Relaxed structures: Mg2Cd2S3Se

One point defect at a time was put into Mg2Cd2S3Se: Mg vacancy (next to 3 S and 1 Se); S vacancy (site 1 of 3); Se vacancy. The perfect cell has 32 atoms. Its lattice was held, and the atoms relaxed.

Mg2Cd2S3Se (R3m), relaxed in r2SCAN:
{"group": "R3m", "cell": {"a": 4.124, "c": 40.497}, "sites": [["Cd", "3a", 0, 0, 0.5005], ["Cd", "3a", 0, 0, 0.9966], ["Mg", "3a", 0, 0, 0.2495], ["Mg", "3a", 0, 0, 0.7532], ["S", "3a", 0, 0, 0.1891], ["S", "3a", 0, 0, 0.4376], ["S", "3a", 0, 0, 0.9339], ["Se", "3a", 0, 0, 0.6896]]}

A neutral Mg vacancy (next to 3 S and 1 Se) in Mg2Cd2S3Se (R3m), 32-atom cell, spin-polarized, relaxed in r2SCAN:
{"group": "R3m", "cell": {"a": 8.247, "c": 40.497}, "sites": [["Cd", "3a", 0, 0, 0.5], ["Cd", "3a", 0, 0, 0.9961], ["Cd", "9b", 0.1683, 0.3365, 0.8337], ["Cd", "9b", 0.1767, 0.3534, 0.3302], ["Mg", "3a", 0, 0, 0.2515], ["Mg", "9b", 0.0002, 0.5001, 0.2489], ["Mg", "9b", 0.169, 0.338, 0.085], ["S", "3a", 0, 0, 0.1912], ["S", "3a", 0, 0, 0.4369], ["S", "3a", 0, 0, 0.9334], ["S", "9b", 0.1668, 0.3335, 0.5219], ["S", "9b", 0.1683, 0.3366, 0.2676], ["S", "9b", 0.1812, 0.3624, 0.7718], ["Se", "3a", 0, 0, 0.6965], ["Se", "9b", 0.1685, 0.337, 0.0213]]}

A neutral Mg vacancy (next to 3 S and 1 Se) in Mg2Cd2S3Se (R3m), 32-atom cell, spin-polarized, relaxed in PBEsol (doubtful):
{"group": "R3m", "cell": {"a": 8.213, "c": 40.165}, "sites": [["Cd", "3a", 0, 0, 0.0034], ["Cd", "3a", 0, 0, 0.4998], ["Cd", "9b", 0.0018, 0.5009, 0.5014], ["Cd", "9b", 0.0215, 0.5108, 0.003], ["Mg", "3a", 0, 0, 0.7494], ["Mg", "9b", 0.0003, 0.5002, 0.7512], ["Mg", "9b", 0.1671, 0.3342, 0.5793], ["S", "3a", 0, 0, 0.066], ["S", "3a", 0, 0, 0.5627], ["S", "3a", 0, 0, 0.8104], ["S", "9b", 0.0014, 0.5007, 0.8119], ["S", "9b", 0.0028, 0.5014, 0.0654], ["S", "9b", 0.0075, 0.5038, 0.5629], ["Se", "3a", 0, 0, 0.302], ["Se", "9b", 0.0043, 0.5022, 0.3115]]}

A neutral S vacancy (site 1 of 3) in Mg2Cd2S3Se (R3m), 32-atom cell, relaxed in r2SCAN:
{"group": "R3m", "cell": {"a": 8.247, "c": 40.497}, "sites": [["Cd", "3a", 0, 0, 0.5007], ["Cd", "3a", 0, 0, 0.9753], ["Cd", "9b", 0.0099, 0.5049, 0.0004], ["Cd", "9b", 0.1669, 0.3339, 0.8342], ["Mg", "3a", 0, 0, 0.2504], ["Mg", "3a", 0, 0, 0.7533], ["Mg", "9b", 0.0036, 0.5018, 0.751], ["Mg", "9b", 0.0091, 0.5045, 0.2519], ["S", "3a", 0, 0, 0.1899], ["S", "3a", 0, 0, 0.4369], ["S", "9b", 0.0023, 0.5012, 0.9359], ["S", "9b", 0.167, 0.3339, 0.7714], ["S", "9b", 0.1677, 0.3355, 0.5246], ["Se", "3a", 0, 0, 0.6902], ["Se", "9b", 0.0298, 0.5149, 0.6869]]}

A neutral S vacancy (site 1 of 3) in Mg2Cd2S3Se (R3m), 32-atom cell, relaxed in PBEsol:
{"group": "R3m", "cell": {"a": 8.213, "c": 40.165}, "sites": [["Cd", "3a", 0, 0, 0.0246], ["Cd", "3a", 0, 0, 0.499], ["Cd", "9b", 0.0003, 0.5002, 0.4989], ["Cd", "9b", 0.1716, 0.3432, 0.3331], ["Mg", "3a", 0, 0, 0.2465], ["Mg", "3a", 0, 0, 0.7495], ["Mg", "9b", 0.1684, 0.3368, 0.5822], ["Mg", "9b", 0.1692, 0.3385, 0.0811], ["S", "3a", 0, 0, 0.5628], ["S", "3a", 0, 0, 0.8104], ["S", "9b", 0.0007, 0.5004, 0.5618], ["S", "9b", 0.0023, 0.5011, 0.809], ["S", "9b", 0.1678, 0.3356, 0.3973], ["Se", "3a", 0, 0, 0.3102], ["Se", "9b", 0.1824, 0.3647, 0.647]]}

A neutral Se vacancy in Mg2Cd2S3Se (R3m), 32-atom cell, relaxed in r2SCAN:
{"group": "R3m", "cell": {"a": 8.247, "c": 40.497}, "sites": [["Cd", "3a", 0, 0, 0.4996], ["Cd", "3a", 0, 0, 0.9979], ["Cd", "9b", 0.1691, 0.3382, 0.8341], ["Cd", "9b", 0.2021, 0.4042, 0.3324], ["Mg", "3a", 0, 0, 0.2541], ["Mg", "3a", 0, 0, 0.7605], ["Mg", "9b", 0.0002, 0.5001, 0.2495], ["Mg", "9b", 0.1684, 0.3368, 0.0832], ["S", "3a", 0, 0, 0.1913], ["S", "3a", 0, 0, 0.4364], ["S", "3a", 0, 0, 0.9338], ["S", "9b", 0.1667, 0.3335, 0.5215], ["S", "9b", 0.168, 0.336, 0.7698], ["S", "9b", 0.1697, 0.3395, 0.2686], ["Se", "9b", 0.173, 0.3459, 0.0199]]}

A neutral Se vacancy in Mg2Cd2S3Se (R3m), 32-atom cell, relaxed in PBEsol:
{"group": "R3m", "cell": {"a": 8.213, "c": 40.165}, "sites": [["Cd", "3a", 0, 0, 0.0017], ["Cd", "3a", 0, 0, 0.5002], ["Cd", "9b", 0.0044, 0.5022, 0.4993], ["Cd", "9b", 0.0706, 0.5353, 0.0009], ["Mg", "3a", 0, 0, 0.2407], ["Mg", "3a", 0, 0, 0.7458], ["Mg", "9b", 0.0003, 0.5001, 0.7505], ["Mg", "9b", 0.0033, 0.5017, 0.25], ["S", "3a", 0, 0, 0.0658], ["S", "3a", 0, 0, 0.5633], ["S", "3a", 0, 0, 0.809], ["S", "9b", 0.0002, 0.5001, 0.8121], ["S", "9b", 0.0029, 0.5014, 0.5634], ["S", "9b", 0.0065, 0.5033, 0.0644], ["Se", "9b", 0.0134, 0.5067, 0.3138]]}
